Relaxed structures: MgCuP

Films of MgCuP with (10-10) faces were cut to different thicknesses. Each has the bulk's composition, and bare surfaces. Indices refer to the conventional cell of the ordered crystal (P63mc). The in-plane lattice was held at the bulk's, and all atoms relaxed.

MgCuP (P63mc), relaxed in r2SCAN+rVV10:
{"group": "P6_3mc", "cell": {"a": 3.947, "c": 6.545}, "sites": [["Cu", "2b", "1/3", "2/3", 0.2008], ["Mg", "2a", 0, 0, 0.0005], ["P", "2b", "1/3", "2/3", 0.8002]]}

The (10-10) surface of MgCuP (P63mc), 3.4 Å film, relaxed in r2SCAN:
6
Lattice="3.9552 0 0 0 6.5795 0 0 0 15.2753" pbc="T T F"
Cu 0 2.263 6.664
P 0 4.471 6.726
Mg 1.978 6.416 7.17
Mg 1.978 3.126 8.105
P 0 1.181 8.55
Cu 0 5.552 8.611

The (10-10) surface of MgCuP (P63mc), 3.4 Å film, relaxed in PBEsol:
6
Lattice="3.9409 0 0 0 6.5384 0 0 0 15.2753" pbc="T T F"
Cu 0 2.213 6.714
P 0 4.416 6.668
Mg 1.97 6.438 7.17
Mg 1.97 3.168 8.105
P 0 1.147 8.607
Cu 0 5.482 8.561

The (10-10) surface of MgCuP (P63mc), 3.4 Å film, relaxed in r2SCAN+rVV10:
6
Lattice="3.9464 0 0 0 6.5458 0 0 0 15.2753" pbc="T T F"
Cu 0 2.241 6.67
P 0 4.449 6.711
Mg 1.973 6.392 7.165
Mg 1.973 3.119 8.11
P 0 1.176 8.564
Cu 0 5.514 8.605

The (10-10) surface of MgCuP (P63mc), 6.8 Å film, relaxed in r2SCAN:
12
Lattice="3.9552 0 0 0 6.5795 0 0 0 18.6882" pbc="T T F"
P 0 4.572 6.541
Cu 0 2.329 6.704
Mg 1.978 6.333 7.226
Mg 1.978 3.486 7.79
P 0 1.074 8.511
Cu 0 5.214 8.835
Cu 1.978 1.925 9.853
P 1.978 4.364 10.178
Mg 0 0.197 10.898
Mg 0 3.043 11.463
Cu 1.978 5.619 11.984
P 1.978 1.282 12.148

The (10-10) surface of MgCuP (P63mc), 6.8 Å film, relaxed in PBEsol:
12
Lattice="3.9409 0 0 0 6.5384 0 0 0 18.6882" pbc="T T F"
P 0 4.55 6.542
Cu 0 2.303 6.697
Mg 1.97 6.311 7.238
Mg 1.97 3.447 7.787
P 0 1.083 8.532
Cu 0 5.171 8.838
Cu 1.97 1.902 9.85
P 1.97 4.352 10.156
Mg 0 0.178 10.902
Mg 0 3.042 11.45
Cu 1.97 5.572 11.991
P 1.97 1.281 12.146

The (10-10) surface of MgCuP (P63mc), 6.8 Å film, relaxed in r2SCAN+rVV10:
12
Lattice="3.9464 0 0 0 6.5458 0 0 0 18.6882" pbc="T T F"
P 0 4.551 6.539
Cu 0 2.308 6.698
Mg 1.973 6.307 7.218
Mg 1.973 3.46 7.789
P 0 1.075 8.518
Cu 0 5.189 8.833
Cu 1.973 1.916 9.855
P 1.973 4.348 10.17
Mg 0 0.187 10.899
Mg 0 3.034 11.47
Cu 1.973 5.581 11.991
P 1.973 1.278 12.149

The (10-10) surface of MgCuP (P63mc), 10.2 Å film, relaxed in r2SCAN+rVV10:
18
Lattice="3.9464 0 0 0 6.5458 0 0 0 22.1011" pbc="T T F"
Cu 0 2.586 6.642
P 0 4.803 6.613
Mg 1.973 6.465 6.993
Mg 1.973 3.579 7.978
P 0 1.345 8.451
Cu 0 5.556 8.917
Cu 1.973 0.626 9.713
P 1.973 4.793 10.208
Mg 0 2.946 10.516
Mg 0 6.219 11.585
P 1.973 1.52 11.893
Cu 1.973 3.899 12.389
Cu 0 2.284 13.184
P 0 4.618 13.65
Mg 1.973 0.306 14.123
Mg 1.973 3.192 15.108
P 0 1.53 15.489
Cu 0 5.858 15.459

The (10-10) surface of MgCuP (P63mc), 13.7 Å film, relaxed in r2SCAN:
24
Lattice="3.9552 0 0 0 6.5795 0 0 0 25.5141" pbc="T T F"
P 0 4.648 6.486
Cu 0 2.399 6.712
Mg 1.978 6.388 7.083
Mg 1.978 3.546 7.817
P 0 1.179 8.582
Cu 0 5.357 8.753
Cu 1.978 1.649 9.782
P 1.978 4.676 10.059
Mg 0 3.195 10.903
Mg 0 6.471 11.072
P 1.978 1.271 12.106
Cu 1.978 5.239 12.314
Cu 0 1.949 13.2
P 0 4.561 13.408
Mg 1.978 3.181 14.442
Mg 1.978 6.484 14.611
P 0 1.386 15.455
Cu 0 4.939 15.732
Cu 1.978 2.067 16.761
P 1.978 4.468 16.932
Mg 0 0.257 17.697
Mg 0 3.098 18.431
Cu 1.978 5.689 18.802
P 1.978 1.358 19.028

The (10-10) surface of MgCuP (P63mc), 13.7 Å film, relaxed in PBEsol:
24
Lattice="3.9409 0 0 0 6.5384 0 0 0 25.5141" pbc="T T F"
P 0 4.622 6.511
Cu 0 2.373 6.716
Mg 1.97 6.368 7.067
Mg 1.97 3.497 7.863
P 0 1.175 8.601
Cu 0 5.319 8.768
Cu 1.97 1.564 9.795
P 1.97 4.701 10.078
Mg 0 3.163 10.852
Mg 0 6.436 11.089
P 1.97 1.274 12.124
Cu 1.97 5.239 12.334
Cu 0 1.97 13.18
P 0 4.543 13.39
Mg 1.97 3.167 14.425
Mg 1.97 6.432 14.662
P 0 1.431 15.436
Cu 0 4.834 15.719
Cu 1.97 2.049 16.746
P 1.97 4.444 16.913
Mg 0 0.228 17.651
Mg 0 3.098 18.447
Cu 1.97 5.642 18.798
P 1.97 1.353 19.003

The (10-10) surface of MgCuP (P63mc), 13.7 Å film, relaxed in r2SCAN+rVV10:
24
Lattice="3.9464 0 0 0 6.5458 0 0 0 25.5141" pbc="T T F"
P 0 4.615 6.477
Cu 0 2.355 6.719
Mg 1.973 6.378 7.089
Mg 1.973 3.527 7.774
P 0 1.161 8.607
Cu 0 5.312 8.747
Cu 1.973 1.746 9.801
P 1.973 4.6 10.041
Mg 0 3.188 10.958
Mg 0 6.446 11.042
P 1.973 1.245 12.114
Cu 1.973 5.207 12.283
Cu 0 1.934 13.231
P 0 4.518 13.4
Mg 1.973 3.173 14.472
Mg 1.973 6.461 14.556
P 0 1.327 15.473
Cu 0 5.019 15.713
Cu 1.973 2.039 16.767
P 1.973 4.434 16.907
Mg 0 0.254 17.741
Mg 0 3.105 18.425
Cu 1.973 5.628 18.795
P 1.973 1.342 19.037
